Relaxed structures: NiAlCl6

Biaxial strain was applied to NiAlCl6 in the (100) plane. Positive strain is tensile. Indices refer to the conventional cell of the ordered crystal (C2/m). The atoms and the rest of the lattice relaxed, so that the only stress is the imposed one.

NiAlCl6 (C2/m), +1.5% biaxial strain in the (100) plane, spin-polarized, relaxed in r2SCAN+rVV10 (VASP):
{"group": "C2/m", "cell": {"a": 11.617, "b": 10.431, "c": 5.867, "beta": 102.45}, "sites": [["Al", "4h", 0, 0.1641, 0.5], ["Cl", "4i", 0.1155, 0.5, 0.9007], ["Cl", "4i", 0.1169, 0, 0.4028], ["Cl", "8j", 0.1115, 0.3228, 0.357], ["Cl", "8j", 0.1166, 0.1793, 0.863], ["Ni", "4g", 0, 0.3346, 0]]}

NiAlCl6 (C2/m), +1.5% biaxial strain in the (100) plane, spin-polarized, relaxed in rev-vdW-DF2 (VASP):
{"group": "C2/m", "cell": {"a": 11.563, "b": 10.389, "c": 5.927, "beta": 101.79}, "sites": [["Al", "4h", 0, 0.1667, 0.5], ["Cl", "4i", 0.1134, 0.5, 0.9002], ["Cl", "4i", 0.1188, 0, 0.4065], ["Cl", "8j", 0.1142, 0.3223, 0.3604], ["Cl", "8j", 0.116, 0.18, 0.8654], ["Ni", "4g", 0, 0.3333, 0]]}

NiAlCl6 (C2/m), +3% biaxial strain in the (100) plane, spin-polarized, relaxed in r2SCAN+rVV10 (VASP):
{"group": "C2/m", "cell": {"a": 11.56, "b": 10.585, "c": 5.953, "beta": 102.78}, "sites": [["Al", "4h", 0, 0.1638, 0.5], ["Cl", "4i", 0.1154, 0.5, 0.9047], ["Cl", "4i", 0.1172, 0, 0.4075], ["Cl", "8j", 0.1115, 0.321, 0.3555], ["Cl", "8j", 0.1164, 0.1807, 0.861], ["Ni", "4g", 0, 0.3344, 0]]}

NiAlCl6 (C2/m), +3% biaxial strain in the (100) plane, spin-polarized, relaxed in rev-vdW-DF2 (VASP):
{"group": "C2/m", "cell": {"a": 11.49, "b": 10.542, "c": 6.013, "beta": 101.95}, "sites": [["Al", "4h", 0, 0.1665, 0.5], ["Cl", "4i", 0.113, 0.5, 0.9039], ["Cl", "4i", 0.1194, 0, 0.4113], ["Cl", "8j", 0.1144, 0.3201, 0.3587], ["Cl", "8j", 0.1158, 0.1816, 0.8635], ["Ni", "4g", 0, 0.333, 0]]}

NiAlCl6 (C2/m), +4.5% biaxial strain in the (100) plane, spin-polarized, relaxed in r2SCAN+rVV10 (VASP):
{"group": "C2/m", "cell": {"a": 11.494, "b": 10.739, "c": 6.04, "beta": 103.17}, "sites": [["Al", "4h", 0, 0.1636, 0.5], ["Cl", "4i", 0.1155, 0.5, 0.9088], ["Cl", "4i", 0.1179, 0, 0.4127], ["Cl", "8j", 0.1118, 0.3192, 0.3544], ["Cl", "8j", 0.1162, 0.1819, 0.8593], ["Ni", "4g", 0, 0.3342, 0]]}

NiAlCl6 (C2/m), +4.5% biaxial strain in the (100) plane, spin-polarized, relaxed in rev-vdW-DF2 (VASP):
{"group": "C2/m", "cell": {"a": 11.423, "b": 10.696, "c": 6.101, "beta": 102.1}, "sites": [["Al", "4h", 0, 0.1665, 0.5], ["Cl", "4i", 0.1124, 0.5, 0.9075], ["Cl", "4i", 0.12, 0, 0.4163], ["Cl", "8j", 0.115, 0.3177, 0.358], ["Cl", "8j", 0.1154, 0.1833, 0.862], ["Ni", "4g", 0, 0.3327, 0]]}

NiAlCl6 (C2/m), +4.5% biaxial strain in the (100) plane, other dimensions held, spin-polarized, relaxed in r2SCAN+rVV10 (VASP):
{"group": "C2/m", "cell": {"a": 11.704, "b": 10.739, "c": 6.041, "beta": 102.59}, "sites": [["Al", "4h", 0, 0.1638, 0.5], ["Cl", "4i", 0.1134, 0.5, 0.9066], ["Cl", "4i", 0.1154, 0, 0.4101], ["Cl", "8j", 0.1098, 0.3192, 0.3518], ["Cl", "8j", 0.1147, 0.1826, 0.8566], ["Ni", "4g", 0, 0.3344, 0]]}

NiAlCl6 (C2/m), +4.5% biaxial strain in the (100) plane, other dimensions held, spin-polarized, relaxed in rev-vdW-DF2 (VASP):
{"group": "C2/m", "cell": {"a": 11.654, "b": 10.696, "c": 6.102, "beta": 102.05}, "sites": [["Al", "4h", 0, 0.1668, 0.5], ["Cl", "4i", 0.1099, 0.5, 0.907], ["Cl", "4i", 0.1178, 0, 0.4166], ["Cl", "8j", 0.1133, 0.3176, 0.3577], ["Cl", "8j", 0.1138, 0.1841, 0.8615], ["Ni", "4g", 0, 0.3328, 0]]}
